Monoclinic TaNb3N4 from first principles

The starting structure is that of NbN (P6_3mc), with 1/4 of the Nb replaced by Ta in one ordered arrangement.

Our DFT code relaxed the cell in PBE, with our DFT code's soft PAW datasets, plane waves to 420 eV, Gaussian smearing of 0.1 eV. A copy was also relaxed with the machine-learned potential PET-OMat-S.

Computing times, on virtual CPUs of a shared Intel Xeon (Granite Rapids) server
Method | k-points | One run
PBE (our DFT code) | 6×11×6 | 2.1 min on 1 CPU
r2SCAN (our DFT code) | 6×11×6 | 3.8 min on 1 CPU
PET-OMat-S | n/a | under 1 s on 1 CPU
One run is the wall time to compute the 8-atom cell from scratch, at fixed geometry with those k-points, plus any analysis of its bands, orbitals and charges, which differs between methods.

A machine-learned potential finds that this structure, once disturbed, distorts and gains at least 5 meV per atom. The density of states is a broadened average over interpolated bands, and can be 20% or more from the value at the Fermi level itself. The k-mesh alone can make changes of about 3% in the density of states, so its trend here is hardly resolved.

The crystal is monoclinic, Pm (No. 6), with a = 5.655 Å, b = 3.223 Å, c = 5.735 Å, β = 90.4°. Its sites are N 1a (0.405, 0, 0.340), 1b (0.845, 1/2, 0.228), 1b (0.335, 1/2, 0.769), 1a (0.904, 0, 0.665); Nb 1a (0.050, 0, 0.325), 1b (0.477, 1/2, 0.111), 1a (0.545, 0, 0.675); Ta 1b (0.979, 1/2, 0.887).

Formation energy (eV/atom): PBE gives −0.764, PET-OMat-S gives −0.770
Volume per atom (Å³): PBE gives 13.06, PET-OMat-S gives 13.31
Bulk modulus (GPa): PET-OMat-S gives 210
Density of states at E_F (states/eV per atom): PBE gives 0.30
Highest phonon at Γ (cm⁻¹): PBE gives 604, PET-OMat-S gives 586

It has no band gap in PBE, and the states at the Fermi level are mainly Nb d. Local-orbital PBE in the program SIESTA disagrees on the formation energy, giving −0.971 eV/atom.

At 0 K, PBE finds no imaginary vibration at the zone centre, though PET-OMat-S finds a vibration that is very soft or unstable.